Relaxed structures: Al5PSb4

In Al5PSb4, one P atom in 5 was replaced by S, Ge or As. All runs used one cell of 50 atoms, in which the atoms and the lattice relaxed.

Al5PSb4 (Cm), relaxed in r2SCAN:
{"group": "Cm", "cell": {"a": 7.377, "b": 21.367, "c": 4.263, "beta": 125.29}, "sites": [["Al", "2a", 0.0384, 0, 0.0383], ["Al", "4b", 0.4889, 0.0895, 0.989], ["Al", "4b", 0.4904, 0.2997, 0.9904], ["P", "2a", 0.2497, 0, 0.7497], ["Sb", "4b", 0.2499, 0.1953, 0.7498], ["Sb", "4b", 0.2518, 0.4046, 0.7518]]}

Al5PSb4 (Cm), relaxed in PBEsol:
{"group": "Cm", "cell": {"a": 7.352, "b": 21.298, "c": 4.25, "beta": 125.3}, "sites": [["Al", "2a", 0.0393, 0, 0.0392], ["Al", "4b", 0.4892, 0.0892, 0.9893], ["Al", "4b", 0.4898, 0.2995, 0.9898], ["P", "2a", 0.2485, 0, 0.7485], ["Sb", "4b", 0.25, 0.1949, 0.7499], ["Sb", "4b", 0.252, 0.4047, 0.7521]]}

Al5PSb4 (Cm), relaxed in r2SCAN+rVV10:
{"group": "Cm", "cell": {"a": 7.354, "b": 21.308, "c": 4.251, "beta": 125.29}, "sites": [["Al", "2a", 0.0387, 0, 0.0387], ["Al", "4b", 0.489, 0.0895, 0.989], ["Al", "4b", 0.4901, 0.2996, 0.9901], ["P", "2a", 0.2493, 0, 0.7493], ["Sb", "4b", 0.25, 0.1952, 0.7499], ["Sb", "4b", 0.2519, 0.4046, 0.7519]]}

S substituting for P in Al5PSb4 (Cm), 1 in 5, relaxed in r2SCAN:
50
Lattice="8.6198 0 -5.978 4.3116 0 11.9585 6.4657 -10.658 2.9902" pbc="T T T"
Sb 8.625 -2.023 -4.508
Al 10.769 -6.379 -2.925
Al 6.474 -1.893 -2.942
Sb 10.777 -4.15 -1.477
Sb 6.47 -4.149 -1.489
P 2.249 0 -1.502
P 6.493 0 -1.49
Al 4.367 0 -0.252
Al 8.622 0 -0.253
Al 12.939 -8.765 0.048
Al 4.311 -4.275 0.045
Al 8.623 -4.251 0.064
Al 12.925 -4.264 0.077
Sb 8.622 -6.487 1.497
Sb 12.936 -6.509 1.501
Sb 4.307 -2.035 1.484
Sb 8.61 -2.008 1.515
Al 6.474 -6.384 3.048
Al 10.777 -6.383 3.036
Al 2.154 -1.902 3.044
Al 15.089 -6.407 3.054
Al 6.44 -1.912 3.062
Al 10.773 -1.923 3.051
Sb 15.075 -8.65 4.506
Sb 6.471 -8.635 4.46
Sb 10.772 -8.623 4.474
Sb 6.459 -4.162 4.509
Sb 10.776 -4.157 4.51
P 2.127 0 4.488
P 6.371 0 4.49
S 10.78 0 4.489
Al 4.25 0 5.726
Al 8.467 0 5.716
Al 8.619 -8.756 6.034
Al 17.238 -8.735 6.042
Al 8.615 -4.279 6.043
Al 12.94 -4.274 6.038
Al 12.905 -8.746 6.052
Sb 8.623 -6.508 7.491
Sb 12.925 -6.496 7.499
Sb 4.311 -2.01 7.491
Sb 8.631 -2.025 7.451
Al 10.771 -6.394 9.046
Al 6.489 -1.908 9.027
Sb 15.097 -8.633 10.441
Sb 10.777 -8.648 10.482
Sb 6.468 -4.17 10.465
Al 4.469 0 11.691
Al 12.954 -8.75 12.017
Sb 8.622 -6.501 13.478

S substituting for P in Al5PSb4 (Cm), 1 in 5, relaxed in PBEsol:
50
Lattice="8.5928 0 -5.9536 4.2995 0 11.9117 6.4462 -10.6227 2.9791" pbc="T T T"
Sb 8.594 -2.014 -4.493
Al 10.735 -6.351 -2.907
Al 6.453 -1.88 -2.93
Sb 6.452 -4.127 -1.483
Sb 10.744 -4.125 -1.47
P 2.237 0 -1.488
P 6.472 0 -1.475
Al 4.352 0 -0.256
Al 8.596 0 -0.26
Al 12.899 -8.742 0.049
Al 4.298 -4.266 0.046
Al 12.884 -4.252 0.084
Al 8.597 -4.239 0.069
Sb 8.596 -6.475 1.489
Sb 12.898 -6.495 1.496
Sb 4.294 -2.028 1.476
Sb 8.582 -1.996 1.51
Al 6.456 -6.356 3.04
Al 10.744 -6.357 3.025
Al 15.043 -6.384 3.048
Al 2.146 -1.887 3.026
Al 6.42 -1.899 3.049
Al 10.738 -1.913 3.042
Sb 6.448 -8.608 4.44
Sb 10.74 -8.595 4.455
Sb 15.028 -8.626 4.489
Sb 6.439 -4.139 4.494
Sb 10.743 -4.139 4.496
P 2.122 0 4.476
P 6.359 0 4.481
S 10.743 0 4.489
Al 4.239 0 5.696
Al 8.464 0 5.68
Al 8.592 -8.735 6.005
Al 12.866 -8.724 6.028
Al 17.184 -8.71 6.021
Al 8.589 -4.271 6.026
Al 12.902 -4.266 6.019
Sb 8.609 -2.015 7.418
Sb 8.597 -6.498 7.463
Sb 12.886 -6.484 7.473
Sb 4.299 -1.998 7.462
Al 10.737 -6.371 9.016
Al 6.471 -1.893 8.987
Sb 10.745 -8.625 10.441
Sb 15.055 -8.607 10.397
Sb 6.449 -4.147 10.421
Al 4.439 0 11.633
Al 12.917 -8.73 11.966
Sb 8.596 -6.484 13.429

S substituting for P in Al5PSb4 (Cm), 1 in 5, relaxed in r2SCAN+rVV10:
50
Lattice="8.5889 0 -5.9567 4.2972 0 11.9172 6.443 -10.6282 2.9803" pbc="T T T"
Sb 8.593 -2.017 -4.494
Al 10.732 -6.358 -2.913
Al 6.451 -1.887 -2.931
Sb 6.449 -4.137 -1.487
Sb 10.738 -4.135 -1.471
P 2.238 0 -1.494
P 6.469 0 -1.481
Al 4.349 0 -0.251
Al 8.591 0 -0.253
Al 12.894 -8.742 0.05
Al 4.297 -4.265 0.043
Al 12.879 -4.251 0.08
Al 8.592 -4.239 0.067
Sb 8.591 -6.473 1.489
Sb 12.892 -6.491 1.493
Sb 4.292 -2.031 1.477
Sb 8.579 -2.001 1.511
Al 6.451 -6.363 3.039
Al 10.74 -6.363 3.024
Al 15.035 -6.389 3.047
Al 2.146 -1.895 3.031
Al 10.734 -1.917 3.045
Al 6.417 -1.904 3.052
Sb 6.447 -8.611 4.443
Sb 10.735 -8.597 4.457
Sb 15.022 -8.628 4.491
Sb 6.437 -4.147 4.493
Sb 10.738 -4.146 4.494
P 2.121 0 4.474
P 6.351 0 4.479
S 10.737 0 4.482
Al 4.236 0 5.707
Al 8.441 0 5.697
Al 8.589 -8.734 6.012
Al 12.86 -8.724 6.032
Al 17.177 -8.711 6.025
Al 8.586 -4.27 6.024
Al 12.894 -4.265 6.019
Sb 8.604 -2.019 7.423
Sb 8.592 -6.493 7.466
Sb 12.88 -6.481 7.473
Sb 4.296 -2.002 7.467
Al 10.733 -6.378 9.017
Al 6.469 -1.898 8.993
Sb 10.739 -8.626 10.448
Sb 15.047 -8.609 10.404
Sb 6.445 -4.155 10.426
Al 4.449 0 11.649
Al 12.912 -8.73 11.974
Sb 8.592 -6.482 13.43

Ge substituting for P in Al5PSb4 (Cm), 1 in 5, relaxed in r2SCAN:
50
Lattice="8.4965 0 -6.0291 4.2734 0 12.0937 6.385 -10.7228 3.0323" pbc="T T T"
Sb 8.523 -2.046 -4.514
Al 6.374 -1.913 -2.952
Al 10.634 -6.434 -2.933
Sb 6.371 -4.187 -1.52
Sb 10.637 -4.197 -1.49
P 2.165 0 -1.5
P 6.389 0 -1.506
Al 4.274 0 -0.232
Al 8.504 0 -0.214
Al 12.759 -8.81 0.081
Al 4.249 -4.267 0.081
Al 8.488 -4.304 0.07
Al 12.77 -4.301 0.08
Sb 8.505 -6.533 1.524
Sb 12.756 -6.536 1.512
Sb 8.505 -2.064 1.489
Sb 4.258 -2.029 1.508
Al 10.634 -6.456 3.113
Al 6.374 -6.439 3.107
Al 14.873 -6.419 3.103
Al 10.627 -1.952 3.097
Al 2.135 -1.928 3.114
Al 6.389 -1.915 3.102
Sb 6.412 -8.677 4.547
Sb 10.643 -8.693 4.541
Sb 14.89 -8.659 4.521
Sb 6.403 -4.19 4.529
Sb 10.647 -4.222 4.531
P 2.126 0 4.54
P 6.352 0 4.547
Ge 10.653 0 4.567
Al 4.241 0 5.822
Al 8.475 0 5.819
Al 8.52 -8.794 6.146
Al 12.774 -8.808 6.134
Al 17.012 -8.771 6.129
Al 8.522 -4.289 6.128
Al 12.759 -4.284 6.139
Sb 4.274 -2.061 7.533
Sb 8.525 -6.526 7.571
Sb 12.788 -6.533 7.561
Sb 8.505 -2.045 7.565
Al 10.658 -6.421 9.141
Al 6.382 -1.92 9.159
Sb 10.659 -8.662 10.566
Sb 14.89 -8.678 10.597
Sb 6.394 -4.19 10.586
Al 4.307 0 11.867
Al 12.767 -8.803 12.192
Sb 8.535 -6.501 13.593

Ge substituting for P in Al5PSb4 (Cm), 1 in 5, relaxed in PBEsol:
50
Lattice="8.4691 0 -6.0167 4.2556 0 12.0631 6.3623 -10.6795 3.0232" pbc="T T T"
Sb 8.496 -2.034 -4.504
Al 6.352 -1.898 -2.95
Al 10.601 -6.408 -2.928
Sb 6.347 -4.162 -1.52
Sb 10.601 -4.176 -1.489
P 2.158 0 -1.487
P 6.368 0 -1.498
Al 4.262 0 -0.238
Al 8.475 0 -0.222
Al 12.714 -8.781 0.073
Al 4.235 -4.253 0.084
Al 8.458 -4.292 0.068
Al 12.73 -4.288 0.076
Sb 8.474 -6.513 1.521
Sb 12.709 -6.517 1.503
Sb 8.476 -2.055 1.479
Sb 4.243 -2.018 1.504
Al 6.35 -6.412 3.1
Al 10.598 -6.427 3.107
Al 14.82 -6.387 3.091
Al 2.129 -1.916 3.107
Al 6.369 -1.9 3.089
Al 10.592 -1.932 3.077
Sb 10.605 -8.662 4.527
Sb 6.39 -8.646 4.536
Sb 14.838 -8.625 4.502
Sb 6.382 -4.166 4.513
Sb 10.609 -4.192 4.513
P 2.117 0 4.536
P 6.326 0 4.54
Ge 10.612 0 4.569
Al 4.225 0 5.801
Al 8.438 0 5.8
Al 8.491 -8.763 6.131
Al 12.731 -8.779 6.112
Al 16.954 -8.747 6.101
Al 8.494 -4.271 6.112
Al 12.712 -4.268 6.123
Sb 12.744 -6.513 7.537
Sb 4.258 -2.051 7.511
Sb 8.468 -2.032 7.546
Sb 8.494 -6.503 7.551
Al 10.624 -6.392 9.116
Al 6.355 -1.907 9.137
Sb 10.62 -8.628 10.534
Sb 14.83 -8.647 10.569
Sb 6.367 -4.167 10.561
Al 4.296 0 11.835
Al 12.718 -8.772 12.16
Sb 8.502 -6.487 13.553

Ge substituting for P in Al5PSb4 (Cm), 1 in 5, relaxed in r2SCAN+rVV10:
50
Lattice="8.4682 0 -6.0097 4.2624 0 12.0593 6.3653 -10.6929 3.0248" pbc="T T T"
Sb 8.496 -2.04 -4.499
Al 10.6 -6.415 -2.922
Al 6.353 -1.906 -2.943
Sb 6.35 -4.173 -1.516
Sb 10.603 -4.184 -1.484
P 2.158 0 -1.492
P 6.369 0 -1.498
Al 4.261 0 -0.232
Al 8.477 0 -0.213
Al 12.718 -8.787 0.082
Al 4.235 -4.256 0.083
Al 8.46 -4.294 0.073
Al 12.73 -4.291 0.083
Sb 8.479 -6.516 1.521
Sb 12.715 -6.52 1.509
Sb 8.479 -2.058 1.484
Sb 4.245 -2.023 1.504
Al 6.353 -6.42 3.101
Al 10.601 -6.437 3.108
Al 14.825 -6.399 3.097
Al 2.13 -1.922 3.106
Al 6.369 -1.908 3.093
Al 10.592 -1.944 3.09
Sb 6.393 -8.653 4.535
Sb 10.611 -8.67 4.529
Sb 14.844 -8.634 4.509
Sb 6.385 -4.176 4.515
Sb 10.614 -4.207 4.518
P 2.12 0 4.53
P 6.332 0 4.537
Ge 10.621 0 4.56
Al 4.227 0 5.805
Al 8.447 0 5.802
Al 8.495 -8.771 6.131
Al 12.735 -8.785 6.118
Al 16.958 -8.749 6.114
Al 8.497 -4.278 6.113
Al 12.718 -4.273 6.125
Sb 12.75 -6.517 7.54
Sb 4.262 -2.055 7.512
Sb 8.479 -2.039 7.543
Sb 8.5 -6.509 7.55
Al 10.627 -6.402 9.118
Al 6.362 -1.913 9.135
Sb 10.628 -8.638 10.536
Sb 14.844 -8.654 10.568
Sb 6.376 -4.176 10.556
Al 4.297 0 11.833
Al 12.727 -8.78 12.159
Sb 8.511 -6.486 13.553

As substituting for P in Al5PSb4 (Cm), 1 in 5, relaxed in r2SCAN:
50
Lattice="8.5389 0 -6.0295 4.2715 0 12.062 6.4052 -10.6965 3.0162" pbc="T T T"
Sb 8.548 -2.049 -4.52
Al 10.674 -6.41 -2.957
Al 6.405 -1.914 -2.95
Sb 6.401 -4.179 -1.512
Sb 10.676 -4.183 -1.501
P 2.158 0 -1.505
P 6.41 0 -1.508
Al 4.284 0 -0.23
Al 8.541 0 -0.232
Al 12.81 -8.783 0.066
Al 4.27 -4.274 0.058
Al 8.533 -4.29 0.051
Al 12.815 -4.29 0.053
Sb 8.538 -6.514 1.513
Sb 12.806 -6.518 1.504
Sb 4.27 -2.036 1.5
Sb 8.529 -2.048 1.486
Al 10.674 -1.968 3.047
Al 6.406 -6.411 3.073
Al 10.676 -6.422 3.074
Al 14.938 -6.407 3.067
Al 2.14 -1.922 3.091
Al 6.404 -1.918 3.083
Sb 10.675 -8.661 4.516
Sb 6.415 -8.647 4.526
Sb 14.934 -8.649 4.502
Sb 6.409 -4.182 4.521
Sb 10.676 -4.198 4.526
P 2.131 0 4.525
P 6.382 0 4.523
As 10.675 0 4.534
Al 4.258 0 5.8
Al 8.478 0 5.834
Al 8.545 -8.775 6.107
Al 12.809 -8.778 6.1
Al 17.079 -8.728 6.063
Al 8.54 -4.286 6.089
Al 12.812 -4.285 6.089
Sb 8.543 -6.514 7.545
Sb 12.814 -6.515 7.537
Sb 4.281 -2.048 7.518
Sb 8.532 -2.049 7.54
Al 10.682 -6.406 9.098
Al 6.403 -1.923 9.123
Sb 10.686 -8.648 10.534
Sb 14.937 -8.647 10.557
Sb 6.405 -4.182 10.559
Al 4.333 0 11.865
Al 12.808 -8.774 12.139
Sb 8.542 -6.499 13.572

As substituting for P in Al5PSb4 (Cm), 1 in 5, relaxed in PBEsol:
50
Lattice="8.513 0 -6.0091 4.2589 0 12.0216 6.386 -10.663 3.0063" pbc="T T T"
Sb 8.523 -2.042 -4.505
Al 10.642 -6.386 -2.944
Al 6.385 -1.901 -2.942
Sb 6.381 -4.157 -1.508
Sb 10.644 -4.162 -1.495
P 2.154 0 -1.494
P 6.391 0 -1.496
Al 4.273 0 -0.234
Al 8.515 0 -0.236
Al 12.771 -8.762 0.064
Al 4.258 -4.264 0.061
Al 8.506 -4.28 0.053
Al 12.778 -4.281 0.056
Sb 8.513 -6.501 1.508
Sb 12.767 -6.506 1.498
Sb 4.257 -2.027 1.494
Sb 8.502 -2.04 1.479
Al 10.642 -1.957 3.033
Al 6.387 -6.387 3.066
Al 10.644 -6.399 3.068
Al 14.892 -6.383 3.059
Al 2.133 -1.91 3.08
Al 6.384 -1.906 3.072
Sb 6.396 -8.621 4.51
Sb 10.643 -8.636 4.5
Sb 14.888 -8.623 4.485
Sb 6.39 -4.161 4.505
Sb 10.644 -4.178 4.51
P 2.124 0 4.516
P 6.36 0 4.514
As 10.643 0 4.527
Al 4.244 0 5.776
Al 8.449 0 5.811
Al 17.028 -8.706 6.04
Al 8.519 -8.753 6.086
Al 12.77 -8.757 6.078
Al 8.515 -4.277 6.071
Al 12.773 -4.276 6.072
Sb 8.517 -6.501 7.52
Sb 12.776 -6.502 7.511
Sb 4.269 -2.04 7.491
Sb 8.506 -2.042 7.514
Al 10.651 -6.382 9.071
Al 6.383 -1.911 9.092
Sb 10.655 -8.622 10.497
Sb 14.892 -8.621 10.521
Sb 6.386 -4.162 10.523
Al 4.325 0 11.822
Al 12.769 -8.752 12.098
Sb 8.517 -6.485 13.526

As substituting for P in Al5PSb4 (Cm), 1 in 5, relaxed in r2SCAN+rVV10:
50
Lattice="8.5134 0 -6.0111 4.2588 0 12.0252 6.3861 -10.6667 3.007" pbc="T T T"
Sb 8.523 -2.043 -4.507
Al 10.642 -6.391 -2.947
Al 6.386 -1.907 -2.941
Sb 6.382 -4.165 -1.508
Sb 10.644 -4.169 -1.497
P 2.152 0 -1.498
P 6.391 0 -1.501
Al 4.271 0 -0.231
Al 8.515 0 -0.233
Al 12.772 -8.76 0.066
Al 4.258 -4.264 0.059
Al 8.507 -4.279 0.052
Al 12.777 -4.28 0.054
Sb 8.513 -6.498 1.508
Sb 12.768 -6.502 1.499
Sb 4.257 -2.03 1.495
Sb 8.503 -2.042 1.481
Al 10.642 -1.961 3.037
Al 6.387 -6.392 3.065
Al 10.644 -6.403 3.067
Al 14.893 -6.387 3.059
Al 2.133 -1.915 3.081
Al 6.385 -1.911 3.074
Sb 6.395 -8.624 4.511
Sb 10.643 -8.637 4.502
Sb 14.889 -8.625 4.488
Sb 6.39 -4.168 4.507
Sb 10.644 -4.184 4.512
P 2.125 0 4.513
P 6.363 0 4.512
As 10.643 0 4.523
Al 4.245 0 5.781
Al 8.453 0 5.814
Al 17.028 -8.706 6.044
Al 8.519 -8.752 6.088
Al 12.771 -8.755 6.081
Al 8.515 -4.276 6.071
Al 12.773 -4.275 6.072
Sb 8.517 -6.498 7.521
Sb 12.776 -6.499 7.514
Sb 4.268 -2.042 7.495
Sb 8.507 -2.043 7.517
Al 10.65 -6.387 9.072
Al 6.383 -1.916 9.095
Sb 10.655 -8.625 10.502
Sb 14.893 -8.624 10.524
Sb 6.385 -4.169 10.526
Al 4.321 0 11.827
Al 12.769 -8.751 12.102
Sb 8.517 -6.483 13.53
